Relaxed structures: Ge2Si3

Biaxial strain was applied to Ge2Si3 in the (001) plane. Positive strain is tensile. Indices refer to the conventional cell of the ordered crystal (C2/m). On the cubic axes of the simpler crystal in which Si and Ge aren't told apart, (001) is of the type {311}. The atoms and the rest of the lattice relaxed, so that the only stress is the imposed one.

Ge2Si3 (C2/m), -2% biaxial strain in the (001) plane, relaxed in r2SCAN (VASP):
{"group": "C2/m", "cell": {"a": 12.69, "b": 3.833, "c": 9.572, "beta": 118.37}, "sites": [["Ge", "4i", 0.1974, 0, 0.4217], ["Ge", "4i", 0.1988, 0, 0.1678], ["Si", "4i", 0.0031, 0, 0.6245], ["Si", "4i", 0.097, 0.5, 0.0175], ["Si", "4i", 0.0971, 0.5, 0.7725]]}

Ge2Si3 (C2/m), -2% biaxial strain in the (001) plane, relaxed in PBEsol (GPAW):
{"group": "C2/m", "cell": {"a": 12.71, "b": 3.84, "c": 9.59, "beta": 118.34}, "sites": [["Ge", "4i", 0.1974, 0, 0.4214], ["Ge", "4i", 0.1987, 0, 0.1673], ["Si", "4i", 0.0033, 0, 0.6244], ["Si", "4i", 0.0967, 0.5, 0.7721], ["Si", "4i", 0.0968, 0.5, 0.0168]]}

Ge2Si3 (C2/m), -1% biaxial strain in the (001) plane, relaxed in r2SCAN (VASP):
{"group": "C2/m", "cell": {"a": 12.82, "b": 3.872, "c": 9.566, "beta": 118.94}, "sites": [["Ge", "4i", 0.1972, 0, 0.422], ["Ge", "4i", 0.1989, 0, 0.1675], ["Si", "4i", 0.0029, 0, 0.6247], ["Si", "4i", 0.0969, 0.5, 0.0178], ["Si", "4i", 0.0972, 0.5, 0.7724]]}

Ge2Si3 (C2/m), -1% biaxial strain in the (001) plane, relaxed in PBEsol (GPAW):
{"group": "C2/m", "cell": {"a": 12.84, "b": 3.879, "c": 9.579, "beta": 118.93}, "sites": [["Ge", "4i", 0.1972, 0, 0.4217], ["Ge", "4i", 0.1989, 0, 0.1671], ["Si", "4i", 0.003, 0, 0.6247], ["Si", "4i", 0.0966, 0.5, 0.0171], ["Si", "4i", 0.0969, 0.5, 0.7719]]}

Ge2Si3 (C2/m), +1% biaxial strain in the (001) plane, relaxed in r2SCAN (VASP):
{"group": "C2/m", "cell": {"a": 13.079, "b": 3.95, "c": 9.561, "beta": 120.05}, "sites": [["Ge", "4i", 0.197, 0, 0.4224], ["Ge", "4i", 0.1991, 0, 0.167], ["Si", "4i", 0.0025, 0, 0.6252], ["Si", "4i", 0.0965, 0.5, 0.0182], ["Si", "4i", 0.0975, 0.5, 0.7721]]}

Ge2Si3 (C2/m), +1% biaxial strain in the (001) plane, relaxed in PBEsol (GPAW):
{"group": "C2/m", "cell": {"a": 13.099, "b": 3.958, "c": 9.567, "beta": 120.11}, "sites": [["Ge", "4i", 0.197, 0, 0.4223], ["Ge", "4i", 0.1991, 0, 0.1666], ["Si", "4i", 0.0027, 0, 0.6252], ["Si", "4i", 0.0962, 0.5, 0.0177], ["Si", "4i", 0.0972, 0.5, 0.7717]]}

Ge2Si3 (C2/m), +2% biaxial strain in the (001) plane, relaxed in r2SCAN (VASP):
{"group": "C2/m", "cell": {"a": 13.208, "b": 3.989, "c": 9.562, "beta": 120.61}, "sites": [["Ge", "4i", 0.1969, 0, 0.4227], ["Ge", "4i", 0.1991, 0, 0.1668], ["Si", "4i", 0.0024, 0, 0.6254], ["Si", "4i", 0.0964, 0.5, 0.0183], ["Si", "4i", 0.0976, 0.5, 0.7719]]}

Ge2Si3 (C2/m), +2% biaxial strain in the (001) plane, relaxed in PBEsol (GPAW):
{"group": "C2/m", "cell": {"a": 13.229, "b": 3.997, "c": 9.566, "beta": 120.7}, "sites": [["Ge", "4i", 0.1968, 0, 0.4226], ["Ge", "4i", 0.1991, 0, 0.1664], ["Si", "4i", 0.0026, 0, 0.6255], ["Si", "4i", 0.0961, 0.5, 0.0179], ["Si", "4i", 0.0973, 0.5, 0.7716]]}

Ge2Si3 (C2/m), +2% biaxial strain in the (001) plane, other dimensions held, relaxed in r2SCAN (VASP):
{"group": "C2/m", "cell": {"a": 13.208, "b": 3.989, "c": 9.605, "beta": 119.98}, "sites": [["Ge", "4i", 0.197, 0, 0.4227], ["Ge", "4i", 0.1991, 0, 0.1668], ["Si", "4i", 0.0025, 0, 0.6253], ["Si", "4i", 0.0965, 0.5, 0.0183], ["Si", "4i", 0.0975, 0.5, 0.772]]}

Ge2Si3 (C2/m), +2% biaxial strain in the (001) plane, other dimensions held, relaxed in PBEsol (GPAW):
{"group": "C2/m", "cell": {"a": 13.229, "b": 3.997, "c": 9.618, "beta": 120.0}, "sites": [["Ge", "4i", 0.197, 0, 0.4226], ["Ge", "4i", 0.1991, 0, 0.1665], ["Si", "4i", 0.0026, 0, 0.6254], ["Si", "4i", 0.0962, 0.5, 0.0179], ["Si", "4i", 0.0973, 0.5, 0.7716]]}
